Relaxed structures: Hf2Se

In Hf2Se, every Hf atom was replaced by Ti or Zr. Each began in the structure of Hf2Se, and the atoms and the lattice relaxed within its symmetry.

Hf2Se (P63/mmc), relaxed in LDA (GPAW):
{"group": "P6_3/mmc", "cell": {"a": 3.372, "c": 12.057}, "sites": [["Hf", "4f", "1/3", "2/3", 0.0943], ["Se", "2b", 0, 0, 0.25]]}

Hf2Se (P63/mmc), relaxed in revTPSS (VASP):
{"group": "P6_3/mmc", "cell": {"a": 3.399, "c": 12.229}, "sites": [["Hf", "4f", "1/3", "2/3", 0.0939], ["Se", "2b", 0, 0, 0.25]]}

Hf2Se (P63/mmc), relaxed in MS-PBEl (VASP):
{"group": "P6_3/mmc", "cell": {"a": 3.423, "c": 12.205}, "sites": [["Hf", "4f", "1/3", "2/3", 0.094], ["Se", "2b", 0, 0, 0.25]]}

Hf2Se (P63/mmc), relaxed in HISS (our DFT code):
{"group": "P6_3/mmc", "cell": {"a": 3.434, "c": 12.19}, "sites": [["Hf", "4f", "1/3", "2/3", 0.0947], ["Se", "2b", 0, 0, 0.25]]}

Ti2Se (P63/mmc), relaxed in revTPSS (VASP):
{"group": "P6_3/mmc", "cell": {"a": 3.242, "c": 11.332}, "sites": [["Se", "2b", 0, 0, 0.25], ["Ti", "4f", "1/3", "2/3", 0.0926]]}

Ti2Se (P63/mmc), relaxed in MS-PBEl (VASP):
{"group": "P6_3/mmc", "cell": {"a": 3.272, "c": 11.343}, "sites": [["Se", "2b", 0, 0, 0.25], ["Ti", "4f", "1/3", "2/3", 0.0928]]}

Ti2Se (P63/mmc), relaxed in HISS (our DFT code):
{"group": "P6_3/mmc", "cell": {"a": 3.241, "c": 11.191}, "sites": [["Se", "2b", 0, 0, 0.25], ["Ti", "4f", "1/3", "2/3", 0.0928]]}

Zr2Se (P63/mmc), relaxed in LDA (GPAW):
{"group": "P6_3/mmc", "cell": {"a": 3.424, "c": 12.158}, "sites": [["Se", "2b", 0, 0, 0.25], ["Zr", "4f", "1/3", "2/3", 0.0967]]}

Zr2Se (P63/mmc), relaxed in revTPSS (VASP):
{"group": "P6_3/mmc", "cell": {"a": 3.468, "c": 12.382}, "sites": [["Se", "2b", 0, 0, 0.25], ["Zr", "4f", "1/3", "2/3", 0.0962]]}

Zr2Se (P63/mmc), relaxed in MS-PBEl (VASP):
{"group": "P6_3/mmc", "cell": {"a": 3.501, "c": 12.367}, "sites": [["Se", "2b", 0, 0, 0.25], ["Zr", "4f", "1/3", "2/3", 0.0966]]}

Zr2Se (P63/mmc), relaxed in HISS (our DFT code):
{"group": "P6_3/mmc", "cell": {"a": 3.489, "c": 12.266}, "sites": [["Se", "2b", 0, 0, 0.25], ["Zr", "4f", "1/3", "2/3", 0.0969]]}

Ti2Se (P63/mmc), held on the lattice of Hf2Se, relaxed in LDA (GPAW):
{"group": "P6_3/mmc", "cell": {"a": 3.372, "c": 12.059}, "sites": [["Se", "2b", 0, 0, 0.25], ["Ti", "4f", "1/3", "2/3", 0.0939]]}

Ti2Se (P63/mmc), held on the lattice of Hf2Se, relaxed in revTPSS (VASP):
{"group": "P6_3/mmc", "cell": {"a": 3.4, "c": 12.228}, "sites": [["Se", "2b", 0, 0, 0.25], ["Ti", "4f", "1/3", "2/3", 0.0932]]}

Ti2Se (P63/mmc), held on the lattice of Hf2Se, relaxed in MS-PBEl (VASP):
{"group": "P6_3/mmc", "cell": {"a": 3.423, "c": 12.204}, "sites": [["Se", "2b", 0, 0, 0.25], ["Ti", "4f", "1/3", "2/3", 0.0934]]}

Ti2Se (P63/mmc), held on the lattice of Hf2Se, relaxed in HISS (our DFT code):
{"group": "P6_3/mmc", "cell": {"a": 3.434, "c": 12.189}, "sites": [["Se", "2b", 0, 0, 0.25], ["Ti", "4f", "1/3", "2/3", 0.0924]]}

Ti2Se (P63/mmc), held on the lattice of Hf2Se, relaxed in HSE06 (our DFT code):
{"group": "P6_3/mmc", "cell": {"a": 3.439, "c": 12.221}, "sites": [["Se", "2b", 0, 0, 0.25], ["Ti", "4f", "1/3", "2/3", 0.0927]]}
